Relaxed structures from a DFT study of interstitial B in C (Fd-3m)

They can include metastable forms and reference structures, such as a clean host or a free molecule. Learned potentials proposed many of the starting structures, and made any amorphous part.

A periodic cell (BC280, atomic moments summing to 0.6 μB), relaxed in r2SCAN:
281
Lattice="0 -7.1195 10.6792 -7.1195 -10.6792 0 10.6792 0 -7.1195" pbc="T T T"
C 5.104 -8.528 -6.698
C 9.335 -1.338 -6.681
B 3.956 -10.241 -6.624
C 4.67 -7.543 -5.75
C 6.675 -5.808 -5.802
C 8.459 -4.007 -5.787
C 8.444 -0.449 -5.784
C 3.039 -9.325 -5.735
C 2.193 -10.234 -4.879
C 5.766 -6.718 -4.927
C 7.565 -4.908 -4.899
C 5.783 -3.122 -4.897
C 9.35 -3.112 -4.897
C 7.561 -1.341 -4.897
C 3.895 -8.447 -4.826
C 3.115 -11.122 -4.006
C 1.316 -9.349 -3.991
C 4.892 -9.333 -4.004
C 3.069 -7.553 -3.959
C 6.682 -7.588 -4.012
C 4.886 -5.8 -4.016
C 6.674 -4.013 -4.012
C 4.895 -2.228 -4.005
C 8.456 -2.227 -4.008
C 6.674 -0.449 -4.005
C 2.23 -12.015 -3.118
C 0.443 -10.238 -3.109
C 4.007 -10.234 -3.116
C 2.201 -8.453 -3.091
C 5.785 -8.458 -3.113
C 0.446 -6.671 -3.111
C 3.994 -6.672 -3.105
C 7.563 -6.679 -3.123
C 2.224 -4.889 -3.11
C 5.78 -4.904 -3.127
C 4.004 -3.113 -3.114
C 7.565 -3.12 -3.122
C 5.787 -1.338 -3.117
C 3.118 -12.904 -2.229
C -2.217 -11.125 -2.224
C 1.341 -11.128 -2.226
C 4.898 -11.124 -2.225
C -0.432 -9.349 -2.225
C 3.114 -9.345 -2.221
C 1.329 -7.563 -2.211
C 4.892 -7.565 -2.224
C -0.434 -5.779 -2.222
C 3.114 -5.779 -2.219
C 6.668 -5.789 -2.236
C 1.34 -3.997 -2.22
C 4.893 -4.007 -2.231
C 8.454 -4.006 -2.233
C 3.117 -2.217 -2.22
C 6.677 -2.229 -2.229
C -3.027 -8.458 -1.383
C 7.553 -4.897 -1.352
C 2.227 -13.795 -1.344
C 0.455 -12.021 -1.339
C 4.008 -12.014 -1.338
C -1.307 -10.245 -1.337
C 2.23 -10.238 -1.334
C 5.787 -10.238 -1.331
C 0.452 -8.455 -1.328
C 4.005 -8.457 -1.333
C 7.564 -8.455 -1.334
C -1.309 -6.67 -1.337
C 2.227 -6.672 -1.329
C 5.78 -6.677 -1.339
C 0.455 -4.887 -1.331
C 4.004 -4.891 -1.334
C 2.228 -3.105 -1.33
C 5.784 -3.118 -1.342
C 4.006 -1.324 -1.331
C 3.109 -14.685 -0.458
C 1.339 -12.91 -0.451
C -2.167 -9.362 -0.452
C -3.823 -7.554 -0.482
C 8.433 -5.785 -0.468
C 6.669 -4.007 -0.454
C 4.896 -12.904 -0.449
C -3.999 -11.104 -0.425
C -0.425 -11.136 -0.447
C 3.118 -11.128 -0.446
C 1.344 -9.347 -0.443
C 4.895 -9.349 -0.443
C -0.425 -7.563 -0.441
C 3.118 -7.564 -0.443
C 6.668 -7.567 -0.449
C -2.183 -5.763 -0.444
C 1.344 -5.779 -0.441
C 4.893 -5.784 -0.447
C -0.431 -3.992 -0.443
C 3.119 -3.999 -0.443
C 1.341 -2.21 -0.442
C 4.9 -2.225 -0.446
C 0.443 -13.802 0.436
C 4.002 -13.789 0.433
C -1.306 -12.036 0.446
C 2.228 -12.018 0.442
C 0.46 -10.24 0.446
C 4.006 -10.241 0.446
C 2.232 -8.456 0.447
C 5.782 -8.459 0.444
C 0.461 -6.67 0.449
C 4.006 -6.675 0.445
C 7.552 -6.679 0.434
C -3.036 -6.646 0.443
C -1.31 -4.88 0.446
C 2.232 -4.889 0.447
C 5.782 -4.897 0.441
C 9.309 -4.897 0.408
C 0.456 -3.102 0.446
C 4.012 -3.115 0.447
C 5.787 -12.024 0.451
C -3.019 -10.287 0.464
C -4.278 -8.518 0.475
C -1.299 -8.457 0.451
C 2.24 -1.327 0.457
C 1.316 -14.688 1.319
C -3.99 -12.904 1.336
C -0.434 -12.917 1.332
C 3.109 -12.907 1.33
C -2.169 -11.161 1.342
C 1.342 -11.128 1.335
C 4.895 -11.133 1.338
C 6.671 -9.35 1.335
C -0.42 -9.349 1.341
C 3.119 -9.347 1.336
C 1.347 -7.564 1.338
C 4.894 -7.567 1.335
C 8.437 -7.568 1.324
C -0.424 -5.776 1.339
C 3.12 -5.782 1.336
C 6.667 -5.788 1.329
C 10.169 -5.783 1.277
C 1.344 -3.996 1.337
C 4.898 -4.006 1.334
C -0.438 -2.215 1.333
C -5.742 -11.122 1.354
C -3.785 -9.409 1.433
C -2.167 -7.558 1.356
C 3.883 -15.559 2.122
C -1.332 -13.799 2.225
C 2.191 -13.787 2.211
C -6.658 -12.008 2.231
C -3.096 -12.021 2.231
C 0.447 -12.016 2.224
C 4.003 -12.025 2.225
C -4.853 -10.232 2.239
C -1.302 -10.243 2.239
C 2.231 -10.237 2.225
C 5.783 -10.243 2.226
C 0.463 -8.455 2.23
C 4.007 -8.458 2.225
C 7.557 -8.46 2.222
C -1.303 -6.669 2.234
C 2.234 -6.674 2.227
C 5.782 -6.678 2.223
C 9.316 -6.683 2.205
C 0.458 -4.888 2.227
C 4.008 -4.895 2.225
C 7.553 -4.899 2.22
C 2.234 -3.11 2.227
C -3.011 -8.466 2.294
C 1.317 -16.468 3.11
C -0.45 -14.686 3.114
C 3.048 -14.67 3.088
C -5.778 -12.903 3.119
C -2.218 -12.908 3.12
C 1.319 -12.898 3.111
C 4.885 -12.924 3.128
C -3.982 -11.123 3.132
C -0.431 -11.127 3.122
C 3.113 -11.127 3.116
C 6.673 -11.135 3.115
C 4.894 -9.35 3.115
C 8.447 -9.351 3.115
C 1.346 -9.345 3.119
C -0.422 -7.563 3.125
C 3.12 -7.566 3.116
C 6.669 -7.569 3.113
C -2.219 -5.789 3.112
C 1.346 -5.781 3.117
C 4.895 -5.786 3.115
C -0.439 -4.002 3.113
C 3.121 -4.003 3.116
C -2.165 -9.348 3.162
C -1.336 -15.577 4.005
C 2.186 -15.567 4.01
C -3.109 -13.796 4.008
C 0.431 -13.789 4.006
C 3.908 -13.754 4.002
C -4.885 -12.014 4.01
C -1.331 -12.014 4.01
C 2.201 -11.999 4.006
C 5.781 -12.029 4.004
C -3.094 -10.237 4.024
C 0.452 -10.231 4.012
C 4.005 -10.24 4.005
C 7.561 -10.242 4.004
C -1.301 -8.456 4.03
C 2.232 -8.456 4.008
C 5.783 -8.461 4.003
C 0.459 -6.672 4.008
C 4.008 -6.677 4.005
C 7.555 -6.68 4.003
C -1.331 -4.895 4
C 2.232 -4.893 4.005
C 0.452 -3.115 4.005
C -0.449 -16.467 4.894
C -2.222 -14.685 4.896
C 1.312 -14.675 4.894
C -3.999 -12.905 4.898
C -0.449 -12.9 4.898
C 3.067 -12.876 4.896
C -2.216 -11.126 4.907
C 1.328 -11.115 4.899
C 4.893 -11.132 4.894
C 6.672 -9.351 4.894
C -4 -9.348 4.899
C -0.428 -9.342 4.911
C 3.119 -9.346 4.897
C -2.221 -7.567 4.894
C 1.344 -7.564 4.898
C 4.896 -7.568 4.894
C -0.442 -5.785 4.891
C 3.12 -5.785 4.895
C 1.339 -4.005 4.894
C -3.11 -15.576 5.784
C 0.439 -15.574 5.785
C -4.89 -13.794 5.784
C -1.334 -13.794 5.787
C 2.197 -13.784 5.795
C -3.11 -12.017 5.791
C 0.439 -12.009 5.79
C 3.995 -12.015 5.782
C -1.329 -10.234 5.793
C 2.226 -10.232 5.788
C 0.455 -8.454 5.791
C 4.007 -8.456 5.785
C -1.339 -6.675 5.778
C 2.231 -6.675 5.784
C 5.785 -6.679 5.783
C 0.446 -4.895 5.779
C -2.217 -16.465 6.671
C -4.001 -14.685 6.673
C -0.438 -14.684 6.669
C -2.222 -12.904 6.678
C 1.326 -12.896 6.681
C -4.002 -11.13 6.68
C -0.443 -11.122 6.68
C 3.113 -11.122 6.677
C -2.225 -9.346 6.676
C 1.34 -9.341 6.681
C -0.447 -7.566 6.668
C 3.12 -7.564 6.676
C 1.335 -5.786 6.669
C -3.106 -17.353 7.562
C -4.894 -15.573 7.558
C -1.311 -15.575 7.55
C -3.105 -13.8 7.564
C -1.331 -12.014 7.569
C -3.115 -10.237 7.567
C 0.447 -10.233 7.567
C -1.338 -8.455 7.562
C 2.227 -8.449 7.567
C 0.433 -6.672 7.551
C -3.988 -16.453 8.445
C -5.803 -14.689 8.435
C -2.179 -14.686 8.427
C 1.332 -7.557 8.45
C -4.001 -12.921 8.465
C -2.223 -11.125 8.456
C -0.443 -9.345 8.45
C -4.902 -17.319 9.337
C -3.107 -12.018 9.348
C -1.332 -10.233 9.345
C 0.438 -8.45 9.339
C -4.891 -13.832 9.367
C -5.95 -16.427 10.052
C -0.478 -7.578 10.201

A periodic cell (BC128, charge +1), relaxed in HSE06:
129
Lattice="7.1195 -7.1195 0 7.1195 0 7.1195 0 -7.1195 7.1195" pbc="T T T"
B 0.423 -0.238 0.428
C 4.885 -3.97 1.343
C 3.146 -2.25 1.344
C 6.645 -5.59 1.404
C 1.439 -0.599 1.434
C 5.809 -6.658 2.216
C 4.012 -4.887 2.23
C 2.235 -3.127 2.235
C 7.572 -8.512 2.274
C 6.694 -7.557 3.116
C 4.906 -5.776 3.118
C 8.458 -5.769 3.121
C 3.125 -4.005 3.124
C 6.682 -3.966 3.143
C 1.346 -2.248 3.143
C 4.899 -2.213 3.121
C 3.126 -0.436 3.125
C 7.566 -10.228 4.013
C 5.789 -8.441 4.006
C 9.349 -8.448 4.013
C 4.009 -6.665 4.013
C 7.572 -6.664 4.008
C 2.228 -4.887 4.012
C 5.792 -4.886 4.011
C 4.01 -3.109 4.01
C 6.681 -9.323 4.896
C 4.9 -7.553 4.9
C 8.464 -7.553 4.899
C 3.116 -5.776 4.907
C 6.681 -5.779 4.899
C 10.245 -5.779 4.9
C 1.345 -3.972 4.886
C 4.898 -4.007 4.897
C 8.463 -4.006 4.897
C 6.678 -2.257 4.87
C 3.122 -2.213 4.897
C 4.892 -0.439 4.89
C 7.558 -11.934 5.754
C 5.781 -10.2 5.783
C 9.353 -10.209 5.788
C 11.125 -8.451 5.788
C 4.004 -8.44 5.79
C 7.57 -8.436 5.788
C 2.212 -6.661 5.812
C 5.788 -6.665 5.789
C 9.352 -6.666 5.789
C 4.01 -4.887 5.793
C 7.571 -4.895 5.788
C 5.783 -3.13 5.783
C 1.401 -5.6 6.649
C 6.569 -0.635 6.56
C 6.669 -11.064 6.669
C 4.897 -9.323 6.68
C 8.465 -9.319 6.679
C 3.117 -7.559 6.694
C 6.681 -7.551 6.68
C 10.244 -7.554 6.678
C 4.9 -5.779 6.68
C 8.463 -5.781 6.679
C 12.028 -5.778 6.686
C 3.143 -3.967 6.68
C 6.679 -4.013 6.678
C 10.247 -4.007 6.68
C 4.873 -2.255 6.676
C 8.469 -2.262 6.67
C 7.578 -13.156 7.586
C 5.752 -11.931 7.561
C 9.4 -11.923 7.58
C 4.013 -10.228 7.569
C 7.571 -10.195 7.572
C 11.127 -10.228 7.571
C 2.276 -8.515 7.575
C 12.855 -8.526 7.56
C 5.788 -8.436 7.57
C 9.354 -8.436 7.572
C 4.008 -6.665 7.573
C 7.571 -6.666 7.571
C 11.134 -6.666 7.569
C 5.788 -4.895 7.572
C 9.354 -4.896 7.57
C 7.57 -3.134 7.571
C 12.029 -7.559 8.445
C 8.478 -11.062 8.477
C 6.68 -9.319 8.464
C 10.249 -9.323 8.461
C 4.9 -7.553 8.463
C 8.463 -7.551 8.462
C 3.123 -5.77 8.457
C 6.681 -5.781 8.462
C 10.245 -5.78 8.462
C 4.898 -4.006 8.462
C 8.465 -4.013 8.463
C 6.67 -2.261 8.468
C 4.012 -8.449 9.35
C 9.354 -13.792 9.354
C 11.129 -12.007 9.355
C 7.579 -11.921 9.402
C 5.788 -10.209 9.354
C 9.361 -10.197 9.361
C 12.903 -10.246 9.358
C 7.571 -8.436 9.354
C 11.137 -8.439 9.352
C 5.789 -6.666 9.353
C 9.352 -6.666 9.353
C 7.57 -4.895 9.354
C 10.243 -11.111 10.242
C 8.463 -9.323 10.247
C 12.023 -9.336 10.239
C 6.679 -7.554 10.242
C 10.244 -7.553 10.243
C 4.901 -5.779 10.243
C 8.462 -5.78 10.244
C 6.681 -4.007 10.246
C 11.128 -13.79 11.129
C 9.355 -12.007 11.129
C 12.908 -12.009 11.136
C 7.57 -10.229 11.128
C 11.131 -10.223 11.131
C 5.788 -8.452 11.124
C 9.351 -8.44 11.137
C 7.569 -6.667 11.134
C 12.022 -11.112 12.021
C 10.241 -9.337 12.022
C 8.446 -7.562 12.027
C 6.687 -5.778 12.025
C 12.903 -13.805 12.902
C 11.135 -12.01 12.909
C 9.357 -10.247 12.905
C 7.558 -8.53 12.853

A periodic cell (BC128, net moment 1 μB), relaxed in HSE06:
129
Lattice="7.1195 -7.1195 0 7.1195 0 7.1195 0 -7.1195 7.1195" pbc="T T T"
C 4.863 -4.001 1.343
C 3.111 -2.226 1.342
C 6.589 -5.765 1.395
C 1.374 -0.446 1.365
C 7.577 -8.446 2.238
C 5.742 -6.679 2.248
C 3.984 -4.899 2.235
C 2.219 -3.114 2.233
C 6.667 -7.565 3.121
C 4.87 -5.792 3.133
C 8.447 -5.78 3.121
C 3.104 -4.007 3.123
C 1.332 -2.225 3.126
C 4.882 -2.228 3.129
C 3.124 -0.451 3.14
C 6.634 -4.001 3.158
C 7.56 -10.23 4.008
C 5.775 -8.456 4.008
C 9.343 -8.467 4.022
C 3.99 -6.681 4.013
C 7.563 -6.682 4.009
C 2.215 -4.898 4.008
C 5.774 -4.9 4.018
C 3.999 -3.125 4.016
C 6.661 -9.348 4.898
C 4.889 -7.567 4.901
C 8.452 -7.576 4.903
C 3.118 -5.779 4.895
C 6.681 -5.792 4.899
C 10.226 -5.794 4.902
C 1.312 -4.013 4.888
C 4.921 -4.011 4.886
C 8.453 -4.007 4.901
C 3.11 -2.247 4.916
C 6.681 -2.225 4.9
C 4.882 -0.455 4.902
C 7.44 -12 5.696
C 4.076 -4.904 5.748
C 9.34 -10.278 5.816
C 5.741 -10.227 5.778
C 7.561 -8.472 5.79
C 11.12 -8.467 5.797
C 3.985 -8.443 5.79
C 5.802 -6.689 5.785
C 9.338 -6.686 5.792
C 2.207 -6.645 5.781
C 7.568 -4.9 5.79
C 5.8 -3.115 5.789
C 1.169 -5.747 6.493
C 3.282 -3.999 6.645
C 6.649 -0.454 6.649
C 6.6 -11.115 6.658
C 8.441 -9.372 6.694
C 4.87 -9.339 6.678
C 6.681 -7.58 6.68
C 10.225 -7.58 6.681
C 3.107 -7.546 6.699
C 4.942 -5.804 6.674
C 8.455 -5.793 6.68
C 11.991 -5.792 6.68
C 6.69 -4.005 6.681
C 10.223 -4.006 6.679
C 4.923 -2.214 6.683
C 8.455 -2.215 6.682
C 8.651 -12.102 7.55
B 7.513 -13.795 7.626
C 5.735 -12.011 7.579
C 3.985 -10.232 7.572
C 7.466 -10.207 7.566
C 11.19 -10.214 7.566
C 5.777 -8.464 7.571
C 9.335 -8.476 7.569
C 2.228 -8.449 7.582
C 12.909 -8.446 7.566
C 4.084 -6.725 7.588
C 7.568 -6.687 7.569
C 11.107 -6.685 7.571
C 2.827 -4.968 7.598
C 5.812 -4.901 7.571
C 9.337 -4.899 7.57
C 7.571 -3.108 7.571
C 10.227 -9.375 8.443
C 8.225 -11.112 8.495
C 6.633 -9.334 8.46
C 4.928 -7.597 8.466
C 8.452 -7.58 8.459
C 12 -7.574 8.46
C 6.689 -5.794 8.462
C 10.223 -5.792 8.461
C 4.942 -4.002 8.474
C 8.455 -4.005 8.461
C 6.689 -2.212 8.46
C 3.321 -5.855 8.558
C 9.317 -10.283 9.317
C 7.554 -8.468 9.345
C 11.11 -8.472 9.345
C 9.336 -6.686 9.348
C 7.567 -4.897 9.35
C 9.377 -13.797 9.366
C 7.452 -12.013 9.417
C 11.21 -12.029 9.409
C 5.753 -10.235 9.36
C 12.924 -10.226 9.352
C 4.004 -8.462 9.357
C 5.802 -6.687 9.357
C 10.231 -11.149 10.23
C 8.445 -9.366 10.228
C 12.01 -9.35 10.236
C 6.678 -7.577 10.24
C 10.225 -7.576 10.236
C 8.451 -5.792 10.237
C 6.679 -4.004 10.239
C 4.928 -5.793 10.267
C 11.126 -13.803 11.141
C 9.336 -12.021 11.13
C 12.891 -12.017 11.121
C 7.553 -10.239 11.136
C 11.106 -10.236 11.12
C 5.779 -8.461 11.133
C 9.332 -8.463 11.12
C 7.551 -6.677 11.121
C 11.989 -11.127 12.009
C 10.222 -9.344 12.016
C 8.448 -7.565 12.012
C 6.618 -5.786 11.977
C 12.876 -13.803 12.899
C 11.106 -12.019 12.908
C 9.335 -10.231 12.91
C 7.556 -8.452 12.906

A periodic cell (BC128, charge -1), relaxed in HSE06:
129
Lattice="7.1195 -7.1195 0 7.1195 0 7.1195 0 -7.1195 7.1195" pbc="T T T"
C 4.863 -4.001 1.341
C 3.11 -2.218 1.339
C 6.589 -5.77 1.391
C 1.37 -0.427 1.351
C 7.579 -8.437 2.23
C 5.741 -6.684 2.242
C 3.984 -4.902 2.232
C 2.22 -3.11 2.229
C 6.666 -7.565 3.118
C 4.87 -5.798 3.129
C 8.438 -5.779 3.129
C 3.104 -4.007 3.117
C 1.332 -2.22 3.119
C 4.88 -2.225 3.125
C 3.119 -0.438 3.132
C 6.623 -4.007 3.168
C 7.564 -10.228 4.003
C 5.777 -8.458 4.009
C 9.345 -8.463 4.016
C 3.989 -6.686 4.007
C 7.563 -6.687 4.013
C 2.216 -4.899 4.002
C 5.774 -4.903 4.015
C 4.002 -3.125 4.008
C 6.664 -9.351 4.899
C 4.89 -7.567 4.901
C 8.453 -7.583 4.906
C 3.123 -5.782 4.886
C 6.681 -5.795 4.9
C 10.226 -5.794 4.905
C 1.312 -4.011 4.881
C 4.93 -4.016 4.871
C 8.452 -4.007 4.905
C 3.11 -2.248 4.907
C 6.681 -2.226 4.9
C 4.878 -0.454 4.9
C 7.449 -11.995 5.692
C 4.098 -4.907 5.717
C 9.354 -10.292 5.807
C 5.744 -10.225 5.785
C 7.566 -8.485 5.796
C 11.118 -8.473 5.793
C 3.983 -8.433 5.796
C 5.806 -6.693 5.788
C 9.339 -6.691 5.793
C 2.198 -6.625 5.79
C 7.568 -4.902 5.792
C 5.799 -3.119 5.783
C 1.153 -5.729 6.511
C 3.303 -4.039 6.592
C 6.606 -11.119 6.661
C 8.451 -9.395 6.701
C 4.87 -9.334 6.681
C 6.685 -7.586 6.682
C 10.225 -7.588 6.682
C 3.101 -7.526 6.703
C 4.946 -5.802 6.668
C 8.456 -5.796 6.681
C 11.991 -5.794 6.681
C 6.691 -4.005 6.68
C 10.223 -4.004 6.681
C 4.915 -2.227 6.681
C 8.454 -2.209 6.682
C 6.632 -0.466 6.654
C 11.18 -10.239 7.549
B 7.508 -13.789 7.579
C 8.678 -12.064 7.58
C 5.736 -12.014 7.58
C 3.984 -10.229 7.573
C 7.478 -10.23 7.587
C 5.777 -8.462 7.575
C 9.335 -8.489 7.569
C 12.898 -8.458 7.559
C 2.226 -8.437 7.581
C 4.074 -6.698 7.596
C 7.569 -6.691 7.571
C 11.106 -6.691 7.57
C 2.832 -4.947 7.568
C 5.814 -4.901 7.57
C 9.337 -4.9 7.571
C 7.57 -3.106 7.57
C 10.219 -9.398 8.438
C 6.636 -9.341 8.464
C 4.924 -7.584 8.466
C 8.453 -7.588 8.459
C 11.995 -7.584 8.458
C 6.69 -5.795 8.462
C 10.223 -5.796 8.459
C 4.944 -4.003 8.474
C 8.455 -4.003 8.459
C 6.688 -2.209 8.457
C 8.218 -11.146 8.554
C 3.325 -5.796 8.57
C 9.307 -10.294 9.332
C 12.926 -10.225 9.349
C 7.555 -8.471 9.349
C 11.105 -8.485 9.341
C 9.335 -6.69 9.347
C 7.568 -4.897 9.349
C 9.374 -13.77 9.355
C 7.435 -12.015 9.438
C 11.22 -12.018 9.424
C 5.751 -10.237 9.363
C 4.002 -8.453 9.354
C 5.802 -6.684 9.36
C 10.235 -11.145 10.244
C 8.444 -9.368 10.237
C 12.01 -9.352 10.237
C 6.679 -7.577 10.241
C 10.224 -7.584 10.233
C 8.451 -5.793 10.235
C 6.68 -4.003 10.239
C 4.933 -5.786 10.275
C 11.125 -13.8 11.14
C 9.335 -12.021 11.135
C 12.895 -12.017 11.127
C 7.548 -10.242 11.14
C 11.107 -10.233 11.129
C 5.777 -8.46 11.133
C 9.329 -8.46 11.127
C 7.55 -6.676 11.123
C 11.993 -11.125 12.015
C 10.222 -9.337 12.023
C 8.447 -7.556 12.018
C 6.622 -5.782 11.979
C 12.874 -13.805 12.898
C 11.106 -12.018 12.911
C 9.334 -10.228 12.914
C 7.551 -8.449 12.906

A periodic cell (BC128, charge -2, net moment 1 μB), relaxed in HSE06:
129
Lattice="7.1195 -7.1195 0 7.1195 0 7.1195 0 -7.1195 7.1195" pbc="T T T"
C 4.861 -4.002 1.342
C 3.11 -2.222 1.34
C 1.362 -0.438 1.347
C 6.585 -5.773 1.384
C 7.579 -8.443 2.23
C 5.739 -6.681 2.243
C 3.983 -4.9 2.237
C 2.22 -3.113 2.234
C 6.667 -7.566 3.116
C 4.868 -5.796 3.134
C 8.444 -5.774 3.106
C 3.104 -4.008 3.126
C 1.332 -2.224 3.125
C 4.879 -2.226 3.125
C 3.119 -0.438 3.122
C 6.626 -4.008 3.158
C 7.568 -10.234 4.015
C 5.777 -8.458 4.009
C 9.348 -8.463 4.014
C 3.985 -6.68 4.02
C 7.566 -6.682 4.001
C 2.216 -4.898 4.018
C 5.774 -4.9 4.013
C 4.003 -3.124 4.014
C 6.665 -9.352 4.901
C 4.89 -7.567 4.903
C 8.454 -7.578 4.898
C 3.116 -5.774 4.911
C 6.683 -5.793 4.894
C 10.225 -5.793 4.896
C 1.319 -4.018 4.905
C 4.931 -4.014 4.876
C 8.453 -4.008 4.895
C 3.111 -2.246 4.913
C 6.682 -2.229 4.898
C 4.877 -0.453 4.898
C 7.459 -12.012 5.719
C 4.088 -4.893 5.738
C 9.36 -10.285 5.822
C 5.743 -10.23 5.783
C 7.568 -8.478 5.793
C 11.122 -8.469 5.793
C 3.982 -8.438 5.796
C 5.806 -6.689 5.786
C 9.339 -6.688 5.788
C 2.193 -6.625 5.813
C 7.569 -4.901 5.786
C 5.801 -3.116 5.783
C 1.121 -5.787 6.563
C 3.318 -4 6.629
C 6.604 -11.118 6.665
C 8.447 -9.384 6.7
C 4.87 -9.337 6.679
C 6.684 -7.583 6.679
C 10.225 -7.584 6.68
C 3.105 -7.534 6.704
C 4.946 -5.802 6.671
C 8.455 -5.795 6.678
C 11.989 -5.795 6.68
C 6.692 -4.006 6.679
C 10.222 -4.006 6.678
C 4.925 -2.216 6.686
C 8.454 -2.215 6.681
C 6.618 -0.484 6.659
C 11.195 -10.216 7.546
B 7.483 -13.815 7.567
C 5.733 -12.015 7.58
C 8.683 -12.044 7.574
C 3.984 -10.231 7.572
C 7.463 -10.211 7.584
C 5.777 -8.462 7.575
C 9.335 -8.482 7.57
C 12.896 -8.461 7.558
C 2.224 -8.444 7.58
C 4.082 -6.715 7.595
C 7.57 -6.69 7.57
C 11.105 -6.689 7.571
C 2.857 -4.9 7.597
C 5.816 -4.901 7.571
C 9.337 -4.9 7.57
C 7.571 -3.109 7.57
C 10.225 -9.389 8.436
C 8.205 -11.112 8.514
C 6.629 -9.332 8.459
C 4.931 -7.593 8.461
C 8.453 -7.584 8.461
C 11.995 -7.582 8.46
C 3.331 -5.823 8.528
C 6.692 -5.794 8.463
C 10.222 -5.795 8.463
C 4.948 -4.002 8.472
C 8.455 -4.005 8.462
C 6.687 -2.214 8.46
C 9.376 -13.772 9.333
C 9.305 -10.293 9.309
C 7.553 -8.469 9.349
C 11.103 -8.48 9.342
C 7.441 -12.007 9.412
C 11.215 -12.035 9.406
C 5.75 -10.234 9.36
C 12.928 -10.23 9.352
C 4.004 -8.455 9.352
C 5.804 -6.687 9.359
C 9.335 -6.688 9.353
C 7.57 -4.899 9.354
C 10.23 -11.153 10.221
C 8.445 -9.365 10.232
C 12.01 -9.353 10.235
C 6.68 -7.575 10.243
C 10.223 -7.58 10.242
C 8.453 -5.792 10.245
C 6.683 -4.006 10.246
C 4.936 -5.789 10.271
C 11.126 -13.8 11.133
C 9.335 -12.022 11.121
C 12.898 -12.021 11.129
C 7.549 -10.242 11.131
C 11.104 -10.24 11.118
C 5.777 -8.461 11.132
C 9.325 -8.46 11.128
C 7.551 -6.677 11.131
C 11.992 -11.128 12.011
C 10.222 -9.342 12.017
C 8.446 -7.557 12.027
C 6.625 -5.784 11.99
C 12.871 -13.81 12.901
C 11.104 -12.021 12.907
C 9.334 -10.232 12.908
C 7.547 -8.455 12.908

A periodic cell (BC128, charge +3), relaxed in HSE06:
129
Lattice="7.1195 -7.1195 0 7.1195 0 7.1195 0 -7.1195 7.1195" pbc="T T T"
C 4.876 -3.995 1.346
C 3.114 -2.228 1.337
C 1.349 -0.468 1.349
C 6.639 -5.829 1.376
C 7.558 -8.468 2.229
C 3.994 -4.901 2.227
C 2.222 -3.12 2.221
C 5.751 -6.708 2.253
C 6.676 -7.576 3.123
C 4.885 -5.785 3.122
C 8.468 -5.803 3.133
C 3.114 -4.005 3.112
C 6.661 -3.996 3.132
C 1.339 -2.229 3.112
C 4.892 -2.225 3.116
C 3.12 -0.452 3.118
C 7.558 -10.232 3.993
C 5.774 -8.457 4.003
C 9.343 -8.458 4.003
C 4 -6.682 4.004
C 7.559 -6.683 4.014
C 2.226 -4.9 3.993
C 5.778 -4.902 4.012
C 4.004 -3.119 4.003
C 6.676 -9.339 4.885
C 4.893 -7.566 4.895
C 8.459 -7.567 4.894
C 3.12 -5.783 4.887
C 6.674 -5.788 4.899
C 10.233 -5.792 4.894
C 1.349 -3.993 4.873
C 4.896 -4.005 4.894
C 8.452 -4.009 4.898
C 3.12 -2.224 4.888
C 6.671 -2.228 4.894
C 4.893 -0.451 4.89
C 7.561 -12.011 5.706
C 5.75 -10.207 5.753
C 9.348 -10.232 5.777
C 3.999 -8.456 5.779
C 11.123 -8.457 5.783
C 7.559 -8.448 5.778
C 2.248 -6.703 5.757
C 5.782 -6.677 5.784
C 9.341 -6.676 5.785
C 4.012 -4.901 5.779
C 7.561 -4.899 5.787
C 5.785 -3.12 5.784
C 6.636 -11.086 6.632
C 1.369 -5.817 6.642
C 4.884 -9.338 6.675
C 8.468 -9.328 6.657
C 3.119 -7.573 6.677
C 6.674 -7.562 6.673
C 10.234 -7.567 6.669
C 4.899 -5.787 6.674
C 8.453 -5.787 6.674
C 11.995 -5.8 6.66
C 3.134 -3.994 6.659
C 6.675 -4.009 6.674
C 10.227 -4.009 6.674
C 4.896 -2.229 6.67
C 8.453 -2.233 6.674
C 6.661 -0.466 6.662
C 7.562 -13.873 7.571
C 5.707 -12.016 7.561
B 7.555 -12.015 7.562
C 9.42 -12.017 7.563
C 3.993 -10.233 7.56
C 7.561 -10.161 7.556
C 11.131 -10.233 7.565
C 2.226 -8.466 7.561
C 12.898 -8.466 7.567
C 5.778 -8.449 7.559
C 9.345 -8.448 7.564
C 4.011 -6.681 7.561
C 7.561 -6.674 7.562
C 11.113 -6.681 7.566
C 5.785 -4.898 7.563
C 9.338 -4.898 7.563
C 7.561 -3.121 7.563
C 10.239 -9.342 8.448
C 8.489 -11.097 8.484
C 6.662 -9.329 8.464
C 4.896 -7.567 8.456
C 8.452 -7.563 8.452
C 12.004 -7.576 8.45
C 3.134 -5.802 8.467
C 6.675 -5.787 8.452
C 10.228 -5.787 8.452
C 4.899 -4.008 8.452
C 8.453 -4.008 8.452
C 6.674 -2.234 8.453
C 9.348 -13.803 9.349
C 11.131 -12.015 9.347
C 5.779 -10.234 9.346
C 12.901 -10.237 9.343
C 4.004 -8.458 9.342
C 11.118 -8.459 9.347
C 7.564 -8.449 9.345
C 5.785 -6.676 9.341
C 9.34 -6.677 9.342
C 7.562 -4.897 9.339
C 7.56 -12.025 9.42
C 9.366 -10.212 9.369
C 10.239 -11.132 10.239
C 8.449 -9.341 10.239
C 12.012 -9.349 10.232
C 6.672 -7.567 10.232
C 10.23 -7.566 10.231
C 4.896 -5.791 10.232
C 8.452 -5.787 10.227
C 6.674 -4.008 10.227
C 11.124 -13.797 11.123
C 9.345 -12.016 11.132
C 12.897 -12.013 11.113
C 7.564 -10.234 11.132
C 11.118 -10.233 11.122
C 5.784 -8.457 11.122
C 9.344 -8.458 11.123
C 7.564 -6.681 11.114
C 12.003 -11.129 12.003
C 10.229 -9.348 12.014
C 8.45 -7.573 12.006
C 6.661 -5.799 11.994
C 12.899 -13.8 12.899
C 11.112 -12.014 12.899
C 9.34 -10.239 12.904
C 7.565 -8.465 12.9
